Relaxed structures: Ca2Ge2Se3Te3

In Ca2Ge2Se3Te3, every Ge atom was replaced by Si or Sn. Each began in the structure of Ca2Ge2Se3Te3, and the atoms and the lattice relaxed within its symmetry.

Ca2Ge2Se3Te3 (Cm), relaxed in PBEsol (GPAW):
{"group": "Cm", "cell": {"a": 16.26, "b": 4.792, "c": 7.213, "beta": 100.8}, "sites": [["Ca", "2a", 0.1089, 0, 0.4325], ["Ca", "2a", 0.3751, 0.5, 0.5809], ["Ge", "2a", 0.0956, 0.5, 0.886], ["Ge", "2a", 0.403, 0, 0.0758], ["Se", "2a", 0.1744, 0, 0.8395], ["Se", "2a", 0.3117, 0, 0.7372], ["Se", "2a", 0.3363, 0.5, 0.1647], ["Te", "2a", 0.0048, 0, 0.994], ["Te", "2a", 0.1936, 0.5, 0.2829], ["Te", "2a", 0.4966, 0, 0.5065]]}

Ca2Si2Se3Te3 (Cm), held on the lattice of Ca2Ge2Se3Te3, relaxed in PBEsol (GPAW):
{"group": "Cm", "cell": {"a": 16.294, "b": 4.808, "c": 7.206, "beta": 101.19}, "sites": [["Ca", "2a", 0.1127, 0, 0.4344], ["Ca", "2a", 0.3752, 0.5, 0.5826], ["Se", "2a", 0.165, 0, 0.8487], ["Se", "2a", 0.3112, 0, 0.7475], ["Se", "2a", 0.342, 0.5, 0.1631], ["Si", "2a", 0.0915, 0.5, 0.8762], ["Si", "2a", 0.3988, 0, 0.0586], ["Te", "2a", 0.0006, 0.5, 0.5138], ["Te", "2a", 0.0062, 0, 0.9944], ["Te", "2a", 0.1968, 0.5, 0.2807]]}
